Relaxed structures: W3Mo

In W3Mo, every Mo atom was replaced by Ti, Nb or Ta. Each began in the structure of W3Mo, and the atoms and the lattice relaxed within its symmetry.

W3Mo (Pmm2), relaxed in r2SCAN (our DFT code):
{"group": "Pmm2", "cell": {"a": 5.053, "b": 5.053, "c": 5.034}, "sites": [["Mo", "1c", 0.5, 0, 0.2499], ["Mo", "1d", 0.5, 0.5, 0.4995], ["W", "1a", 0, 0, 0.0006], ["W", "1c", 0.5, 0, 0.7499], ["W", "2f", 0.2498, 0.5, 0.9991], ["W", "2g", 0, 0.2501, 0.5009]]}

W3Mo (Pmm2), relaxed in PBEsol (our DFT code):
{"group": "Pmm2", "cell": {"a": 5.029, "b": 5.03, "c": 5.011}, "sites": [["Mo", "1c", 0.5, 0, 0.25], ["Mo", "1d", 0.5, 0.5, 0.4994], ["W", "1a", 0, 0, 0.0007], ["W", "1c", 0.5, 0, 0.7498], ["W", "2f", 0.2499, 0.5, 0.9992], ["W", "2g", 0, 0.2501, 0.5009]]}

W3Mo (Pmm2), relaxed in GAM (VASP):
{"group": "Pmm2", "cell": {"a": 5.057, "b": 5.057, "c": 5.033}, "sites": [["Mo", "1c", 0.5, 0, 0.2498], ["Mo", "1d", 0.5, 0.5, 0.4995], ["W", "1a", 0, 0, 0.0005], ["W", "1c", 0.5, 0, 0.7501], ["W", "2f", 0.2496, 0.5, 0.9989], ["W", "2g", 0, 0.2502, 0.5011]]}

W3Mo (Pmm2), relaxed in r2SCAN+rVV10+SOC (our DFT code):
{"group": "Pmm2", "cell": {"a": 5.044, "b": 5.044, "c": 5.021}, "sites": [["Mo", "1c", 0.5, 0, 0.25], ["Mo", "1d", 0.5, 0.5, 0.4993], ["W", "1a", 0, 0, 0.0007], ["W", "1c", 0.5, 0, 0.7501], ["W", "2f", 0.2497, 0.5, 0.999], ["W", "2g", 0, 0.2501, 0.501]]}

W3Mo (Pmm2), relaxed in HSE06 (our DFT code):
{"group": "Pmm2", "cell": {"a": 5.042, "b": 5.043, "c": 5.015}, "sites": [["Mo", "1c", 0.5, 0, 0.2498], ["Mo", "1d", 0.5, 0.5, 0.4994], ["W", "1a", 0, 0, 0.0009], ["W", "1c", 0.5, 0, 0.7498], ["W", "2f", 0.2498, 0.5, 0.9991], ["W", "2g", 0, 0.2502, 0.501]]}

W3Ti (Pmm2), relaxed in r2SCAN (our DFT code):
{"group": "Pmm2", "cell": {"a": 5.066, "b": 5.069, "c": 5.026}, "sites": [["Ti", "1b", 0, 0.5, 0.7473], ["Ti", "1d", 0.5, 0.5, 0.5012], ["W", "1a", 0, 0, 0.0002], ["W", "1b", 0, 0.5, 0.2434], ["W", "2e", 0.2494, 0, 0.5012], ["W", "2h", 0.5, 0.2501, 0.0028]]}

W3Ti (Pmm2), relaxed in PBEsol (our DFT code):
{"group": "Pmm2", "cell": {"a": 5.041, "b": 5.042, "c": 4.995}, "sites": [["Ti", "1b", 0, 0.5, 0.7474], ["Ti", "1d", 0.5, 0.5, 0.5015], ["W", "1a", 0, 0, 0.0002], ["W", "1b", 0, 0.5, 0.2439], ["W", "2e", 0.2495, 0, 0.5013], ["W", "2h", 0.5, 0.2502, 0.0023]]}

W3Ti (Pmm2), relaxed in GAM (VASP):
{"group": "Pmm2", "cell": {"a": 5.072, "b": 5.08, "c": 5.016}, "sites": [["Ti", "1b", 0, 0.5, 0.7477], ["Ti", "1d", 0.5, 0.5, 0.5022], ["W", "1a", 0, 0, 0.9994], ["W", "1b", 0, 0.5, 0.2436], ["W", "2e", 0.2495, 0, 0.4999], ["W", "2h", 0.5, 0.2489, 0.0037]]}

W3Ti (Pmm2), relaxed in r2SCAN+rVV10+SOC (our DFT code):
{"group": "Pmm2", "cell": {"a": 5.056, "b": 5.062, "c": 5.006}, "sites": [["Ti", "1b", 0, 0.5, 0.7474], ["Ti", "1d", 0.5, 0.5, 0.5017], ["W", "1a", 0, 0, 0.0001], ["W", "1b", 0, 0.5, 0.2434], ["W", "2e", 0.2493, 0, 0.501], ["W", "2h", 0.5, 0.2498, 0.0028]]}

W3Ti (Pmm2), relaxed in HSE06 (our DFT code):
{"group": "Pmm2", "cell": {"a": 5.059, "b": 5.061, "c": 5.012}, "sites": [["Ti", "1b", 0, 0.5, 0.7473], ["Ti", "1d", 0.5, 0.5, 0.5012], ["W", "1a", 0, 0, 0], ["W", "1b", 0, 0.5, 0.2428], ["W", "2e", 0.2496, 0, 0.5009], ["W", "2h", 0.5, 0.2505, 0.0035]]}

W3Nb (Pmm2), relaxed in PBEsol (our DFT code):
{"group": "Pmm2", "cell": {"a": 5.079, "b": 5.089, "c": 5.071}, "sites": [["Nb", "1b", 0, 0.5, 0.7496], ["Nb", "1d", 0.5, 0.5, 0.4957], ["W", "1a", 0, 0, 0.0053], ["W", "1b", 0, 0.5, 0.2471], ["W", "2e", 0.2494, 0, 0.5031], ["W", "2h", 0.5, 0.2486, 0.998]]}

W3Nb (Pmm2), relaxed in GAM (VASP):
{"group": "Pmm2", "cell": {"a": 5.11, "b": 5.121, "c": 5.096}, "sites": [["Nb", "1b", 0, 0.5, 0.75], ["Nb", "1d", 0.5, 0.5, 0.4969], ["W", "1a", 0, 0, 0.0039], ["W", "1b", 0, 0.5, 0.2475], ["W", "2e", 0.2496, 0, 0.5018], ["W", "2h", 0.5, 0.2483, 0.9991]]}

W3Nb (Pmm2), relaxed in r2SCAN+rVV10+SOC (our DFT code):
{"group": "Pmm2", "cell": {"a": 5.093, "b": 5.106, "c": 5.084}, "sites": [["Nb", "1b", 0, 0.5, 0.7497], ["Nb", "1d", 0.5, 0.5, 0.496], ["W", "1a", 0, 0, 0.0052], ["W", "1b", 0, 0.5, 0.2467], ["W", "2e", 0.2493, 0, 0.503], ["W", "2h", 0.5, 0.2483, 0.9982]]}

W3Nb (Pmm2), relaxed in HSE06 (our DFT code):
{"group": "Pmm2", "cell": {"a": 5.094, "b": 5.104, "c": 5.083}, "sites": [["Nb", "1b", 0, 0.5, 0.7495], ["Nb", "1d", 0.5, 0.5, 0.4958], ["W", "1a", 0, 0, 0.0051], ["W", "1b", 0, 0.5, 0.2476], ["W", "2e", 0.2495, 0, 0.5033], ["W", "2h", 0.5, 0.2491, 0.9977]]}

W3Ta (Pmm2), relaxed in PBEsol (our DFT code):
{"group": "Pmm2", "cell": {"a": 5.078, "b": 5.08, "c": 5.086}, "sites": [["Ta", "1b", 0, 0.5, 0.7509], ["Ta", "1d", 0.5, 0.5, 0.4944], ["W", "1a", 0, 0, 0.0056], ["W", "1b", 0, 0.5, 0.2488], ["W", "2e", 0.2494, 0, 0.5038], ["W", "2h", 0.5, 0.249, 0.9964]]}

W3Ta (Pmm2), relaxed in GAM (VASP):
{"group": "Pmm2", "cell": {"a": 5.107, "b": 5.11, "c": 5.112}, "sites": [["Ta", "1b", 0, 0.5, 0.7509], ["Ta", "1d", 0.5, 0.5, 0.4957], ["W", "1a", 0, 0, 0.0042], ["W", "1b", 0, 0.5, 0.249], ["W", "2e", 0.2496, 0, 0.5026], ["W", "2h", 0.5, 0.249, 0.9975]]}

W3Ta (Pmm2), relaxed in r2SCAN+rVV10+SOC (our DFT code):
{"group": "Pmm2", "cell": {"a": 5.089, "b": 5.092, "c": 5.096}, "sites": [["Ta", "1b", 0, 0.5, 0.7508], ["Ta", "1d", 0.5, 0.5, 0.4947], ["W", "1a", 0, 0, 0.0054], ["W", "1b", 0, 0.5, 0.2487], ["W", "2e", 0.2494, 0, 0.5036], ["W", "2h", 0.5, 0.249, 0.9966]]}

W3Ta (Pmm2), relaxed in HSE06 (our DFT code):
{"group": "Pmm2", "cell": {"a": 5.093, "b": 5.097, "c": 5.104}, "sites": [["Ta", "1b", 0, 0.5, 0.7506], ["Ta", "1d", 0.5, 0.5, 0.4945], ["W", "1a", 0, 0, 0.0055], ["W", "1b", 0, 0.5, 0.2492], ["W", "2e", 0.2494, 0, 0.504], ["W", "2h", 0.5, 0.2495, 0.996]]}

W3Ti (Pmm2), held on the lattice of W3Mo, relaxed in r2SCAN (our DFT code):
{"group": "Pmm2", "cell": {"a": 5.053, "b": 5.053, "c": 5.034}, "sites": [["Ti", "1c", 0.5, 0, 0.2527], ["Ti", "1d", 0.5, 0.5, 0.4986], ["W", "1a", 0, 0, 0.9999], ["W", "1c", 0.5, 0, 0.7565], ["W", "2f", 0.2501, 0.5, 0.9973], ["W", "2g", 0, 0.2494, 0.4989]]}

W3Ti (Pmm2), held on the lattice of W3Mo, relaxed in PBEsol (our DFT code):
{"group": "Pmm2", "cell": {"a": 5.029, "b": 5.03, "c": 5.011}, "sites": [["Ti", "1c", 0.5, 0, 0.2526], ["Ti", "1d", 0.5, 0.5, 0.4984], ["W", "1a", 0, 0, 0], ["W", "1c", 0.5, 0, 0.7561], ["W", "2f", 0.2502, 0.5, 0.9977], ["W", "2g", 0, 0.2495, 0.4988]]}

W3Ti (Pmm2), held on the lattice of W3Mo, relaxed in GAM (VASP):
{"group": "Pmm2", "cell": {"a": 5.057, "b": 5.057, "c": 5.033}, "sites": [["Ti", "1c", 0.5, 0, 0.2523], ["Ti", "1d", 0.5, 0.5, 0.4976], ["W", "1a", 0, 0, 0.0007], ["W", "1c", 0.5, 0, 0.7562], ["W", "2f", 0.249, 0.5, 0.9963], ["W", "2g", 0, 0.2495, 0.5002]]}

W3Ti (Pmm2), held on the lattice of W3Mo, relaxed in r2SCAN+rVV10+SOC (our DFT code):
{"group": "Pmm2", "cell": {"a": 5.044, "b": 5.044, "c": 5.021}, "sites": [["Ti", "1c", 0.5, 0, 0.2526], ["Ti", "1d", 0.5, 0.5, 0.4981], ["W", "1a", 0, 0, 0.0001], ["W", "1c", 0.5, 0, 0.7565], ["W", "2f", 0.2499, 0.5, 0.9972], ["W", "2g", 0, 0.2494, 0.4991]]}

W3Ti (Pmm2), held on the lattice of W3Mo, relaxed in HSE06 (our DFT code):
{"group": "Pmm2", "cell": {"a": 5.042, "b": 5.042, "c": 5.015}, "sites": [["Ti", "1c", 0.5, 0, 0.2527], ["Ti", "1d", 0.5, 0.5, 0.4985], ["W", "1a", 0, 0, 0.0003], ["W", "1c", 0.5, 0, 0.757], ["W", "2f", 0.2505, 0.5, 0.9966], ["W", "2g", 0, 0.2497, 0.4992]]}
